Relaxed structures: Hf3Mn2Ir

In Hf3Mn2Ir, one Mn atom in 8 was replaced by Cr, Co or Ni. All runs used one cell of 24 atoms, in which the atoms and the lattice relaxed.

Cr substituting for Mn in Hf3Mn2Ir (P4/mmm), 1 in 8, spin-polarized, relaxed in r2SCAN:
{"group": "I4mm", "cell": {"a": 6.386, "c": 19.187}, "sites": [["Cr", "2a", 0, 0, 0.3301], ["Hf", "8c", 0.2449, 0.2449, 0.7485], ["Hf", "8c", 0.2457, 0.2457, 0.9126], ["Hf", "8c", 0.2495, 0.2495, 0.5888], ["Ir", "2a", 0, 0, 0.0009], ["Ir", "2a", 0, 0, 0.4985], ["Ir", "4b", 0, 0.5, 0.0004], ["Mn", "2a", 0, 0, 0.1692], ["Mn", "2a", 0, 0, 0.6651], ["Mn", "2a", 0, 0, 0.835], ["Mn", "4b", 0, 0.5, 0.1657], ["Mn", "4b", 0, 0.5, 0.3345]]}

Cr substituting for Mn in Hf3Mn2Ir (P4/mmm), 1 in 8, spin-polarized, relaxed in PBEsol:
{"group": "I4mm", "cell": {"a": 6.326, "c": 19.024}, "sites": [["Cr", "2a", 0, 0, 0.3307], ["Hf", "8c", 0.2476, 0.2476, 0.7493], ["Hf", "8c", 0.248, 0.248, 0.912], ["Hf", "8c", 0.2497, 0.2497, 0.5888], ["Ir", "2a", 0, 0, 0.0008], ["Ir", "2a", 0, 0, 0.4993], ["Ir", "4b", 0, 0.5, 0.0003], ["Mn", "2a", 0, 0, 0.1687], ["Mn", "2a", 0, 0, 0.6658], ["Mn", "2a", 0, 0, 0.8342], ["Mn", "4b", 0, 0.5, 0.1662], ["Mn", "4b", 0, 0.5, 0.3337]]}

Co substituting for Mn in Hf3Mn2Ir (P4/mmm), 1 in 8, spin-polarized, relaxed in r2SCAN:
{"group": "I4mm", "cell": {"a": 6.353, "c": 19.167}, "sites": [["Co", "2a", 0, 0, 0.3328], ["Hf", "8c", 0.2482, 0.2482, 0.7497], ["Hf", "8c", 0.2486, 0.2486, 0.9112], ["Hf", "8c", 0.2496, 0.2496, 0.089], ["Ir", "2a", 0, 0, 0.4996], ["Ir", "2a", 0, 0, 0.9996], ["Ir", "4b", 0, 0.5, 0.4998], ["Mn", "2a", 0, 0, 0.1662], ["Mn", "2a", 0, 0, 0.6671], ["Mn", "2a", 0, 0, 0.8342], ["Mn", "4b", 0, 0.5, 0.1665], ["Mn", "4b", 0, 0.5, 0.3341]]}

Co substituting for Mn in Hf3Mn2Ir (P4/mmm), 1 in 8, spin-polarized, relaxed in PBEsol:
{"group": "I4mm", "cell": {"a": 6.303, "c": 19.005}, "sites": [["Co", "2a", 0, 0, 0.3324], ["Hf", "8c", 0.2486, 0.2486, 0.7495], ["Hf", "8c", 0.249, 0.249, 0.9111], ["Hf", "8c", 0.2498, 0.2498, 0.0891], ["Ir", "2a", 0, 0, 0.4996], ["Ir", "2a", 0, 0, 0.9997], ["Ir", "4b", 0, 0.5, 0.4997], ["Mn", "2a", 0, 0, 0.1667], ["Mn", "2a", 0, 0, 0.6675], ["Mn", "2a", 0, 0, 0.8342], ["Mn", "4b", 0, 0.5, 0.167], ["Mn", "4b", 0, 0.5, 0.3338]]}

Ni substituting for Mn in Hf3Mn2Ir (P4/mmm), 1 in 8, spin-polarized, relaxed in r2SCAN:
{"group": "I4mm", "cell": {"a": 6.354, "c": 19.157}, "sites": [["Hf", "8c", 0.2468, 0.2468, 0.749], ["Hf", "8c", 0.2479, 0.2479, 0.9114], ["Hf", "8c", 0.2495, 0.2495, 0.0894], ["Ir", "2a", 0, 0, 0.4996], ["Ir", "2a", 0, 0, 0.9997], ["Ir", "4b", 0, 0.5, 0.4998], ["Mn", "2a", 0, 0, 0.1664], ["Mn", "2a", 0, 0, 0.6673], ["Mn", "2a", 0, 0, 0.8347], ["Mn", "4b", 0, 0.5, 0.1668], ["Mn", "4b", 0, 0.5, 0.3343], ["Ni", "2a", 0, 0, 0.3317]]}

Ni substituting for Mn in Hf3Mn2Ir (P4/mmm), 1 in 8, spin-polarized, relaxed in PBEsol:
{"group": "I4mm", "cell": {"a": 6.307, "c": 19.022}, "sites": [["Hf", "8c", 0.2474, 0.2474, 0.7493], ["Hf", "8c", 0.2483, 0.2483, 0.9114], ["Hf", "8c", 0.2496, 0.2496, 0.0892], ["Ir", "2a", 0, 0, 0.4998], ["Ir", "2a", 0, 0, 0.9994], ["Ir", "4b", 0, 0.5, 0], ["Mn", "2a", 0, 0, 0.1664], ["Mn", "2a", 0, 0, 0.6675], ["Mn", "2a", 0, 0, 0.8344], ["Mn", "4b", 0, 0.5, 0.1671], ["Mn", "4b", 0, 0.5, 0.334], ["Ni", "2a", 0, 0, 0.3306]]}
